Relaxed structures: SrInN

Films of SrInN with (100) faces were cut to different thicknesses. Each has the bulk's composition, and bare surfaces. Indices refer to the conventional cell of the ordered crystal (P4/nmm). The in-plane lattice was held at the bulk's, and all atoms relaxed.

SrInN (P4/nmm), relaxed in r2SCAN+D3(BJ)-ATM:
{"group": "P4/nmm", "origin": 2, "cell": {"a": 3.866, "c": 8.269}, "sites": [["In", "2c", 0.25, 0.25, 0.4144], ["N", "2c", 0.25, 0.25, 0.1643], ["Sr", "2c", 0.25, 0.25, 0.8565]]}

The (100) surface of SrInN (P4/nmm), 3.8 Å film, relaxed in r2SCAN:
6
Lattice="3.8846 0 0 0 8.2913 0 0 0 14.922" pbc="T T F"
Sr 1.942 0.992 6.374
In 1.942 5.017 6.579
N 1.942 6.954 7.19
N 0 1.337 7.732
In 0 3.275 8.343
Sr 0 7.299 8.548

The (100) surface of SrInN (P4/nmm), 3.8 Å film, relaxed in PBEsol:
6
Lattice="3.8444 0 0 0 8.2275 0 0 0 14.922" pbc="T T F"
Sr 1.922 0.969 6.36
In 1.922 4.974 6.629
N 1.922 6.92 7.217
N 0 1.308 7.705
In 0 3.254 8.293
Sr 0 7.258 8.562

The (100) surface of SrInN (P4/nmm), 3.8 Å film, relaxed in r2SCAN+D3(BJ)-ATM:
6
Lattice="3.8657 0 0 0 8.269 0 0 0 14.922" pbc="T T F"
Sr 1.933 0.997 6.375
In 1.933 4.999 6.563
N 1.933 6.934 7.178
N 0 1.335 7.744
In 0 3.27 8.359
Sr 0 7.272 8.547

The (100) surface of SrInN (P4/nmm), 5.8 Å film, relaxed in r2SCAN:
9
Lattice="3.8846 0 0 0 8.2913 0 0 0 16.844" pbc="T T F"
In 1.942 5.019 6.153
Sr 1.942 1.055 6.627
N 1.942 6.961 6.718
N 0 1.355 8.422
In 0 3.492 8.422
Sr 0 6.948 8.422
N 1.942 6.961 10.126
Sr 1.942 1.055 10.217
In 1.942 5.019 10.691

The (100) surface of SrInN (P4/nmm), 5.8 Å film, relaxed in PBEsol:
9
Lattice="3.8444 0 0 0 8.2275 0 0 0 16.844" pbc="T T F"
In 1.922 4.955 6.214
Sr 1.922 1.061 6.644
N 1.922 6.914 6.736
N 0 1.329 8.422
In 0 3.476 8.422
Sr 0 6.908 8.422
N 1.922 6.914 10.108
Sr 1.922 1.061 10.2
In 1.922 4.955 10.63

The (100) surface of SrInN (P4/nmm), 5.8 Å film, relaxed in r2SCAN+D3(BJ)-ATM:
9
Lattice="3.8657 0 0 0 8.269 0 0 0 16.844" pbc="T T F"
In 1.933 4.995 6.166
Sr 1.933 1.059 6.626
N 1.933 6.941 6.716
N 0 1.353 8.422
In 0 3.488 8.422
Sr 0 6.933 8.422
N 1.933 6.941 10.128
Sr 1.933 1.059 10.218
In 1.933 4.995 10.678

The (100) surface of SrInN (P4/nmm), 7.7 Å film, relaxed in r2SCAN:
12
Lattice="3.8846 0 0 0 8.2913 0 0 0 18.7661" pbc="T T F"
In 1.942 5.112 6.239
Sr 1.942 1.109 6.526
N 1.942 7.016 6.939
N 0 1.436 8.114
In 0 3.516 8.291
Sr 0 7.09 8.494
Sr 1.942 1.202 10.272
In 1.942 4.775 10.475
N 1.942 6.855 10.652
N 0 1.275 11.827
Sr 0 7.182 12.24
In 0 3.179 12.527

The (100) surface of SrInN (P4/nmm), 7.7 Å film, relaxed in PBEsol:
12
Lattice="3.8444 0 0 0 8.2275 0 0 0 18.7661" pbc="T T F"
In 1.922 5.043 6.338
Sr 1.922 1.104 6.551
N 1.922 6.97 6.972
N 0 1.404 8.123
In 0 3.488 8.308
Sr 0 7.04 8.517
Sr 1.922 1.188 10.249
In 1.922 4.74 10.458
N 1.922 6.824 10.643
N 0 1.258 11.794
Sr 0 7.124 12.215
In 0 3.184 12.428

The (100) surface of SrInN (P4/nmm), 7.7 Å film, relaxed in r2SCAN+D3(BJ)-ATM:
12
Lattice="3.8657 0 0 0 8.269 0 0 0 18.7661" pbc="T T F"
In 1.933 5.087 6.259
Sr 1.933 1.11 6.529
N 1.933 6.996 6.939
N 0 1.43 8.124
In 0 3.509 8.299
Sr 0 7.071 8.502
Sr 1.933 1.198 10.264
In 1.933 4.76 10.467
N 1.933 6.839 10.642
N 0 1.273 11.827
Sr 0 7.159 12.237
In 0 3.182 12.507

The (100) surface of SrInN (P4/nmm), 9.6 Å film, relaxed in r2SCAN:
15
Lattice="3.8846 0 0 0 8.2913 0 0 0 20.6881" pbc="T T F"
In 1.942 5.012 6.315
Sr 1.942 1.079 6.609
N 1.942 6.973 6.775
N 0 1.355 8.289
In 0 3.46 8.322
Sr 0 7.035 8.438
Sr 1.942 1.173 10.344
In 1.942 4.83 10.344
N 1.942 6.907 10.344
Sr 0 7.035 12.25
N 0 1.355 12.399
In 0 3.46 12.366
N 1.942 6.973 13.913
Sr 1.942 1.079 14.079
In 1.942 5.012 14.373

The (100) surface of SrInN (P4/nmm), 9.6 Å film, relaxed in PBEsol:
15
Lattice="3.8444 0 0 0 8.2275 0 0 0 20.6881" pbc="T T F"
In 1.922 4.96 6.383
Sr 1.922 1.077 6.643
N 1.922 6.929 6.808
N 0 1.329 8.307
In 0 3.435 8.345
Sr 0 6.984 8.462
Sr 1.922 1.171 10.344
In 1.922 4.79 10.344
N 1.922 6.866 10.344
Sr 0 6.984 12.226
In 0 3.435 12.343
N 0 1.329 12.381
N 1.922 6.929 13.88
Sr 1.922 1.077 14.045
In 1.922 4.96 14.305

The (100) surface of SrInN (P4/nmm), 9.6 Å film, relaxed in r2SCAN+D3(BJ)-ATM:
15
Lattice="3.8657 0 0 0 8.269 0 0 0 20.6881" pbc="T T F"
In 1.933 4.992 6.326
Sr 1.933 1.08 6.614
N 1.933 6.953 6.779
N 0 1.352 8.298
In 0 3.455 8.332
Sr 0 7.017 8.446
Sr 1.933 1.173 10.344
In 1.933 4.813 10.344
N 1.933 6.888 10.344
Sr 0 7.017 12.242
N 0 1.352 12.39
In 0 3.455 12.356
N 1.933 6.953 13.909
Sr 1.933 1.08 14.074
In 1.933 4.992 14.362
